Orthorhombic TaNb2Co6Cu3 from first principles

TaNb2Co6Cu3 was derived from NbCo2Al (Fm-3m) by replacing Al by Cu, then replacing 33.3% of the Nb by Ta in an ordered pattern.

Structure relaxed by PBEsol in a DFT program. Relaxed separately: the hybrid HSE06 and the machine-learned potential PET-OMat-S.

Computing times, on virtual CPUs of a shared AMD EPYC server
Method | k-points | One run
PBEsol | 8×8×8 | 81 s on 1 CPU
r2SCAN | 8×8×8 | 88 s on 1 CPU
HSE06 | 8×8×8 | 55 s on 16 CPUs
PET-OMat-S | n/a | under 1 s on 1 CPU
One run is the wall time to compute the 12-atom cell from scratch, at fixed geometry with those k-points, plus any analysis of its bands, orbitals and charges, which differs between methods.

The properties listed below are for a state with no moment on Co. HSE06 tends to make a metal's bands too wide and its moments too large, so a GGA is often nearer to measurement. The density of states is a broadened average over interpolated bands, and can be 20% or more from the value at the Fermi level itself.

{"space_group": "Immm (No. 71)", "abc_angstrom": [4.076, 5.794, 12.221], "angles": [90, 90, 90], "sites": [["Cu", "4j", 0.5, 0, 0.1666], ["Cu", "2d", 0, 0.5, 0], ["Co", "8l", 0, 0.25, 0.1666], ["Co", "4h", 0.5, 0.2498, 0], ["Ta", "2a", 0, 0, 0], ["Nb", "4i", 0, 0, 0.3333]]}

Property | Method and value
Formation energy (eV/atom) | PBEsol gives −0.107, HSE06 gives 0.229, PET-OMat-S gives −0.068
Volume per atom (Å³) | PBEsol gives 12.02, HSE06 gives 12.10, PET-OMat-S gives 12.55
Bulk modulus (GPa) | PBEsol gives 236, PET-OMat-S gives 204
Density of states within 0.4 eV of E_F (states/eV per atom) | PBEsol gives 0.58, HSE06 gives 0.22
Shear modulus (GPa) | PBEsol gives 59, PET-OMat-S gives 55
Debye temperature from elasticity (K) | PBEsol gives 348, PET-OMat-S gives 338

It has no band gap in PBEsol, and the states at the Fermi level are mainly Co d. It has none in HSE06 either.

At 0 K, PBEsol finds no imaginary vibration at the zone centre.